Relaxed structures: Ga3Al4P6As

Biaxial strain was applied to Ga3Al4P6As in the (0001) plane. Positive strain is tensile. Indices refer to the conventional cell of the ordered crystal (R3m). The atoms and the rest of the lattice relaxed, so that the only stress is the imposed one.

Ga3Al4P6As (R3m), relaxed in HSE06 (VASP):
{"group": "R3m", "cell": {"a": 3.881, "c": 66.515}, "sites": [["Al", "3a", 0, 0, 0.0007], ["Al", "3a", 0, 0, 0.1425], ["Al", "3a", 0, 0, 0.7146], ["Al", "3a", 0, 0, 0.8564], ["As", "3a", 0, 0, 0.6071], ["Ga", "3a", 0, 0, 0.2869], ["Ga", "3a", 0, 0, 0.4286], ["Ga", "3a", 0, 0, 0.5703], ["P", "3a", 0, 0, 0.0363], ["P", "3a", 0, 0, 0.1781], ["P", "3a", 0, 0, 0.3224], ["P", "3a", 0, 0, 0.4642], ["P", "3a", 0, 0, 0.7502], ["P", "3a", 0, 0, 0.8919]]}

Ga3Al4P6As (R3m), relaxed in PBEsol (VASP):
{"group": "R3m", "cell": {"a": 3.881, "c": 66.517}, "sites": [["Al", "3a", 0, 0, 0.1435], ["Al", "3a", 0, 0, 0.2853], ["Al", "3a", 0, 0, 0.8576], ["Al", "3a", 0, 0, 0.9994], ["As", "3a", 0, 0, 0.393], ["Ga", "3a", 0, 0, 0.4297], ["Ga", "3a", 0, 0, 0.5714], ["Ga", "3a", 0, 0, 0.7131], ["P", "3a", 0, 0, 0.1079], ["P", "3a", 0, 0, 0.2497], ["P", "3a", 0, 0, 0.5359], ["P", "3a", 0, 0, 0.6777], ["P", "3a", 0, 0, 0.8219], ["P", "3a", 0, 0, 0.9637]]}

Ga3Al4P6As (R3m), +1.2% biaxial strain in the (0001) plane, relaxed in HSE06 (VASP):
{"group": "R3m", "cell": {"a": 3.927, "c": 66.259}, "sites": [["Al", "3a", 0, 0, 0.1437], ["Al", "3a", 0, 0, 0.2855], ["Al", "3a", 0, 0, 0.8576], ["Al", "3a", 0, 0, 0.9994], ["As", "3a", 0, 0, 0.3928], ["Ga", "3a", 0, 0, 0.4298], ["Ga", "3a", 0, 0, 0.5715], ["Ga", "3a", 0, 0, 0.7132], ["P", "3a", 0, 0, 0.108], ["P", "3a", 0, 0, 0.2498], ["P", "3a", 0, 0, 0.5357], ["P", "3a", 0, 0, 0.6775], ["P", "3a", 0, 0, 0.8218], ["P", "3a", 0, 0, 0.9636]]}

Ga3Al4P6As (R3m), +1.2% biaxial strain in the (0001) plane, relaxed in PBEsol (VASP):
{"group": "R3m", "cell": {"a": 3.928, "c": 66.111}, "sites": [["Al", "3a", 0, 0, 0.1437], ["Al", "3a", 0, 0, 0.2855], ["Al", "3a", 0, 0, 0.8577], ["Al", "3a", 0, 0, 0.9995], ["As", "3a", 0, 0, 0.3928], ["Ga", "3a", 0, 0, 0.4298], ["Ga", "3a", 0, 0, 0.5715], ["Ga", "3a", 0, 0, 0.7133], ["P", "3a", 0, 0, 0.1079], ["P", "3a", 0, 0, 0.2497], ["P", "3a", 0, 0, 0.5358], ["P", "3a", 0, 0, 0.6775], ["P", "3a", 0, 0, 0.8218], ["P", "3a", 0, 0, 0.9636]]}

Ga3Al4P6As (R3m), +1.2% biaxial strain in the (0001) plane, relaxed in r2SCAN (VASP):
{"group": "R3m", "cell": {"a": 3.931, "c": 66.211}, "sites": [["Al", "3a", 0, 0, 0.0005], ["Al", "3a", 0, 0, 0.1423], ["Al", "3a", 0, 0, 0.7145], ["Al", "3a", 0, 0, 0.8563], ["As", "3a", 0, 0, 0.6072], ["Ga", "3a", 0, 0, 0.2867], ["Ga", "3a", 0, 0, 0.4285], ["Ga", "3a", 0, 0, 0.5702], ["P", "3a", 0, 0, 0.0364], ["P", "3a", 0, 0, 0.1782], ["P", "3a", 0, 0, 0.3225], ["P", "3a", 0, 0, 0.4643], ["P", "3a", 0, 0, 0.7502], ["P", "3a", 0, 0, 0.8921]]}

Ga3Al4P6As (R3m), +2.4% biaxial strain in the (0001) plane, relaxed in HSE06 (VASP):
{"group": "R3m", "cell": {"a": 3.973, "c": 65.885}, "sites": [["Al", "3a", 0, 0, 0.1438], ["Al", "3a", 0, 0, 0.2856], ["Al", "3a", 0, 0, 0.8577], ["Al", "3a", 0, 0, 0.9995], ["As", "3a", 0, 0, 0.3927], ["Ga", "3a", 0, 0, 0.4299], ["Ga", "3a", 0, 0, 0.5716], ["Ga", "3a", 0, 0, 0.7133], ["P", "3a", 0, 0, 0.1079], ["P", "3a", 0, 0, 0.2497], ["P", "3a", 0, 0, 0.5356], ["P", "3a", 0, 0, 0.6773], ["P", "3a", 0, 0, 0.8217], ["P", "3a", 0, 0, 0.9635]]}

Ga3Al4P6As (R3m), +2.4% biaxial strain in the (0001) plane, relaxed in PBEsol (VASP):
{"group": "R3m", "cell": {"a": 3.974, "c": 65.725}, "sites": [["Al", "3a", 0, 0, 0.1438], ["Al", "3a", 0, 0, 0.2856], ["Al", "3a", 0, 0, 0.8578], ["Al", "3a", 0, 0, 0.9996], ["As", "3a", 0, 0, 0.3927], ["Ga", "3a", 0, 0, 0.43], ["Ga", "3a", 0, 0, 0.5716], ["Ga", "3a", 0, 0, 0.7134], ["P", "3a", 0, 0, 0.1078], ["P", "3a", 0, 0, 0.2496], ["P", "3a", 0, 0, 0.5356], ["P", "3a", 0, 0, 0.6774], ["P", "3a", 0, 0, 0.8217], ["P", "3a", 0, 0, 0.9634]]}

Ga3Al4P6As (R3m), +2.4% biaxial strain in the (0001) plane, relaxed in r2SCAN (VASP):
{"group": "R3m", "cell": {"a": 3.978, "c": 65.867}, "sites": [["Al", "3a", 0, 0, 0.1438], ["Al", "3a", 0, 0, 0.2856], ["Al", "3a", 0, 0, 0.8578], ["Al", "3a", 0, 0, 0.9995], ["As", "3a", 0, 0, 0.3927], ["Ga", "3a", 0, 0, 0.4299], ["Ga", "3a", 0, 0, 0.5716], ["Ga", "3a", 0, 0, 0.7134], ["P", "3a", 0, 0, 0.1079], ["P", "3a", 0, 0, 0.2497], ["P", "3a", 0, 0, 0.5356], ["P", "3a", 0, 0, 0.6774], ["P", "3a", 0, 0, 0.8217], ["P", "3a", 0, 0, 0.9635]]}

Ga3Al4P6As (R3m), +3.6% biaxial strain in the (0001) plane, relaxed in HSE06 (VASP):
{"group": "R3m", "cell": {"a": 4.02, "c": 65.548}, "sites": [["Al", "3a", 0, 0, 0.144], ["Al", "3a", 0, 0, 0.2857], ["Al", "3a", 0, 0, 0.8578], ["Al", "3a", 0, 0, 0.9996], ["As", "3a", 0, 0, 0.3926], ["Ga", "3a", 0, 0, 0.43], ["Ga", "3a", 0, 0, 0.5717], ["Ga", "3a", 0, 0, 0.7134], ["P", "3a", 0, 0, 0.1078], ["P", "3a", 0, 0, 0.2496], ["P", "3a", 0, 0, 0.5355], ["P", "3a", 0, 0, 0.6772], ["P", "3a", 0, 0, 0.8216], ["P", "3a", 0, 0, 0.9634]]}

Ga3Al4P6As (R3m), +3.6% biaxial strain in the (0001) plane, relaxed in PBEsol (VASP):
{"group": "R3m", "cell": {"a": 4.021, "c": 65.36}, "sites": [["Al", "3a", 0, 0, 0.0003], ["Al", "3a", 0, 0, 0.1421], ["Al", "3a", 0, 0, 0.7143], ["Al", "3a", 0, 0, 0.856], ["As", "3a", 0, 0, 0.6074], ["Ga", "3a", 0, 0, 0.2865], ["Ga", "3a", 0, 0, 0.4283], ["Ga", "3a", 0, 0, 0.5699], ["P", "3a", 0, 0, 0.0367], ["P", "3a", 0, 0, 0.1784], ["P", "3a", 0, 0, 0.3227], ["P", "3a", 0, 0, 0.4645], ["P", "3a", 0, 0, 0.7505], ["P", "3a", 0, 0, 0.8923]]}

Ga3Al4P6As (R3m), +3.6% biaxial strain in the (0001) plane, relaxed in r2SCAN (VASP):
{"group": "R3m", "cell": {"a": 4.025, "c": 65.539}, "sites": [["Al", "3a", 0, 0, 0.1439], ["Al", "3a", 0, 0, 0.2857], ["Al", "3a", 0, 0, 0.8578], ["Al", "3a", 0, 0, 0.9996], ["As", "3a", 0, 0, 0.3926], ["Ga", "3a", 0, 0, 0.43], ["Ga", "3a", 0, 0, 0.5717], ["Ga", "3a", 0, 0, 0.7134], ["P", "3a", 0, 0, 0.1078], ["P", "3a", 0, 0, 0.2496], ["P", "3a", 0, 0, 0.5355], ["P", "3a", 0, 0, 0.6773], ["P", "3a", 0, 0, 0.8216], ["P", "3a", 0, 0, 0.9634]]}

Ga3Al4P6As (R3m), +3.6% biaxial strain in the (0001) plane, other dimensions held, relaxed in HSE06 (VASP):
{"group": "R3m", "cell": {"a": 4.02, "c": 66.499}, "sites": [["Al", "3a", 0, 0, 0.1438], ["Al", "3a", 0, 0, 0.2856], ["Al", "3a", 0, 0, 0.8577], ["Al", "3a", 0, 0, 0.9995], ["As", "3a", 0, 0, 0.3927], ["Ga", "3a", 0, 0, 0.4299], ["Ga", "3a", 0, 0, 0.5716], ["Ga", "3a", 0, 0, 0.7133], ["P", "3a", 0, 0, 0.108], ["P", "3a", 0, 0, 0.2497], ["P", "3a", 0, 0, 0.5356], ["P", "3a", 0, 0, 0.6773], ["P", "3a", 0, 0, 0.8218], ["P", "3a", 0, 0, 0.9635]]}

Ga3Al4P6As (R3m), +3.6% biaxial strain in the (0001) plane, other dimensions held, relaxed in PBEsol (VASP):
{"group": "R3m", "cell": {"a": 4.021, "c": 66.517}, "sites": [["Al", "3a", 0, 0, 0.0005], ["Al", "3a", 0, 0, 0.1422], ["Al", "3a", 0, 0, 0.7144], ["Al", "3a", 0, 0, 0.8562], ["As", "3a", 0, 0, 0.6073], ["Ga", "3a", 0, 0, 0.2867], ["Ga", "3a", 0, 0, 0.4284], ["Ga", "3a", 0, 0, 0.5701], ["P", "3a", 0, 0, 0.0365], ["P", "3a", 0, 0, 0.1783], ["P", "3a", 0, 0, 0.3226], ["P", "3a", 0, 0, 0.4643], ["P", "3a", 0, 0, 0.7504], ["P", "3a", 0, 0, 0.8921]]}

Ga3Al4P6As (R3m), +3.6% biaxial strain in the (0001) plane, other dimensions held, relaxed in r2SCAN (VASP):
{"group": "R3m", "cell": {"a": 4.025, "c": 66.579}, "sites": [["Al", "3a", 0, 0, 0.1438], ["Al", "3a", 0, 0, 0.2856], ["Al", "3a", 0, 0, 0.8578], ["Al", "3a", 0, 0, 0.9995], ["As", "3a", 0, 0, 0.3927], ["Ga", "3a", 0, 0, 0.4299], ["Ga", "3a", 0, 0, 0.5716], ["Ga", "3a", 0, 0, 0.7133], ["P", "3a", 0, 0, 0.1079], ["P", "3a", 0, 0, 0.2497], ["P", "3a", 0, 0, 0.5356], ["P", "3a", 0, 0, 0.6774], ["P", "3a", 0, 0, 0.8218], ["P", "3a", 0, 0, 0.9635]]}
